Relaxed structures: Sc4Fe

A uniaxial stress strained Sc4Fe along [001]. Positive strain is tensile. The atoms and the rest of the lattice relaxed, so that the only stress is the imposed one.

Sc4Fe (I4/m), -1.5% uniaxial strain along [001], relaxed in r2SCAN (VASP):
{"group": "I4/m", "cell": {"a": 8.148, "c": 3.146}, "sites": [["Fe", "2a", 0, 0, 0], ["Sc", "8h", 0.0752, 0.7457, 0.5]]}

Sc4Fe (I4/m), -1.5% uniaxial strain along [001], relaxed in PBEsol (VASP):
{"group": "I4/m", "cell": {"a": 8.029, "c": 3.101}, "sites": [["Fe", "2a", 0, 0, 0], ["Sc", "8h", 0.0752, 0.7451, 0.5]]}

Sc4Fe (I4/m), +1.5% uniaxial strain along [001], relaxed in r2SCAN (VASP):
{"group": "I4/m", "cell": {"a": 8.078, "c": 3.242}, "sites": [["Fe", "2a", 0, 0, 0], ["Sc", "8h", 0.076, 0.7442, 0.5]]}

Sc4Fe (I4/m), +1.5% uniaxial strain along [001], relaxed in PBEsol (VASP):
{"group": "I4/m", "cell": {"a": 7.95, "c": 3.195}, "sites": [["Fe", "2a", 0, 0, 0], ["Sc", "8h", 0.0763, 0.7436, 0.5]]}

Sc4Fe (I4/m), +3% uniaxial strain along [001], relaxed in r2SCAN (VASP):
{"group": "I4/m", "cell": {"a": 8.041, "c": 3.29}, "sites": [["Fe", "2a", 0, 0, 0], ["Sc", "8h", 0.0763, 0.7434, 0.5]]}

Sc4Fe (I4/m), +3% uniaxial strain along [001], relaxed in PBEsol (VASP):
{"group": "I4/m", "cell": {"a": 7.91, "c": 3.242}, "sites": [["Fe", "2a", 0, 0, 0], ["Sc", "8h", 0.0768, 0.7428, 0.5]]}

Sc4Fe (I4/m), +3% uniaxial strain along [001], other dimensions held, relaxed in r2SCAN (VASP):
{"group": "I4/m", "cell": {"a": 8.114, "c": 3.29}, "sites": [["Fe", "2a", 0, 0, 0], ["Sc", "8h", 0.0761, 0.7447, 0.5]]}

Sc4Fe (I4/m), +3% uniaxial strain along [001], other dimensions held, relaxed in PBEsol (VASP):
{"group": "I4/m", "cell": {"a": 7.989, "c": 3.242}, "sites": [["Fe", "2a", 0, 0, 0], ["Sc", "8h", 0.0764, 0.7442, 0.5]]}
